Relaxed structures: As2Se3

In As2Se3, every As atom was replaced by P, Sb or Bi. Each began in the structure of As2Se3, and the atoms and the lattice relaxed within its symmetry.

P2Se3 (P-3m1), unstable to distortion according to a learned potential, relaxed in rVV10 (our DFT code):
{"group": "P-3m1", "cell": {"a": 3.707, "c": 9.349}, "sites": [["P", "2d", "1/3", "2/3", 0.1838], ["Se", "1a", 0, 0, 0], ["Se", "2d", "1/3", "2/3", 0.6632]]}

P2Se3 (P-3m1), unstable to distortion according to a learned potential, relaxed in LDA (GPAW):
{"group": "P-3m1", "cell": {"a": 3.576, "c": 8.997}, "sites": [["P", "2d", "1/3", "2/3", 0.1819], ["Se", "1a", 0, 0, 0], ["Se", "2d", "1/3", "2/3", 0.6613]]}

P2Se3 (P-3m1), unstable to distortion according to a learned potential, relaxed in r2SCAN+rVV10 (VASP):
{"group": "P-3m1", "cell": {"a": 3.621, "c": 9.305}, "sites": [["P", "2d", "1/3", "2/3", 0.1792], ["Se", "1a", 0, 0, 0], ["Se", "2d", "1/3", "2/3", 0.6691]]}

P2Se3 (P-3m1), unstable to distortion according to a learned potential, relaxed in rev-vdW-DF2 (CP2K):
{"group": "P-3m1", "cell": {"a": 3.668, "c": 9.293}, "sites": [["P", "2d", "1/3", "2/3", 0.1813], ["Se", "1a", 0, 0, 0], ["Se", "2d", "1/3", "2/3", 0.6638]]}

Sb2Se3 (P-3m1), relaxed in rVV10 (our DFT code):
{"group": "P-3m1", "cell": {"a": 4.111, "c": 9.868}, "sites": [["Sb", "2d", "1/3", "2/3", 0.1944], ["Se", "1a", 0, 0, 0], ["Se", "2d", "1/3", "2/3", 0.6464]]}

Sb2Se3 (P-3m1), relaxed in rev-vdW-DF2 (CP2K):
{"group": "P-3m1", "cell": {"a": 4.089, "c": 9.883}, "sites": [["Sb", "2d", "1/3", "2/3", 0.1924], ["Se", "1a", 0, 0, 0], ["Se", "2d", "1/3", "2/3", 0.6474]]}

Bi2Se3 (P-3m1), relaxed in rVV10 (our DFT code):
{"group": "P-3m1", "cell": {"a": 4.217, "c": 9.964}, "sites": [["Bi", "2d", "1/3", "2/3", 0.1972], ["Se", "1a", 0, 0, 0], ["Se", "2d", "1/3", "2/3", 0.6435]]}

Bi2Se3 (P-3m1), relaxed in r2SCAN+rVV10 (VASP):
{"group": "P-3m1", "cell": {"a": 4.141, "c": 9.983}, "sites": [["Bi", "2d", "1/3", "2/3", 0.194], ["Se", "1a", 0, 0, 0], ["Se", "2d", "1/3", "2/3", 0.6499]]}

Bi2Se3 (P-3m1), relaxed in rev-vdW-DF2 (CP2K):
{"group": "P-3m1", "cell": {"a": 4.201, "c": 9.995}, "sites": [["Bi", "2d", "1/3", "2/3", 0.1954], ["Se", "1a", 0, 0, 0], ["Se", "2d", "1/3", "2/3", 0.6452]]}

P2Se3 (P-3m1), held on the lattice of As2Se3, relaxed in rVV10 (our DFT code):
{"group": "P-3m1", "cell": {"a": 3.857, "c": 9.558}, "sites": [["P", "2d", "1/3", "2/3", 0.1784], ["Se", "1a", 0, 0, 0], ["Se", "2d", "1/3", "2/3", 0.6757]]}

P2Se3 (P-3m1), held on the lattice of As2Se3, relaxed in r2SCAN+rVV10 (VASP):
{"group": "P-3m1", "cell": {"a": 3.765, "c": 9.534}, "sites": [["P", "2d", "1/3", "2/3", 0.1727], ["Se", "1a", 0, 0, 0], ["Se", "2d", "1/3", "2/3", 0.6829]]}

P2Se3 (P-3m1), held on the lattice of As2Se3, relaxed in rev-vdW-DF2 (CP2K):
{"group": "P-3m1", "cell": {"a": 3.819, "c": 9.551}, "sites": [["P", "2d", "1/3", "2/3", 0.1746], ["Se", "1a", 0, 0, 0], ["Se", "2d", "1/3", "2/3", 0.6785]]}
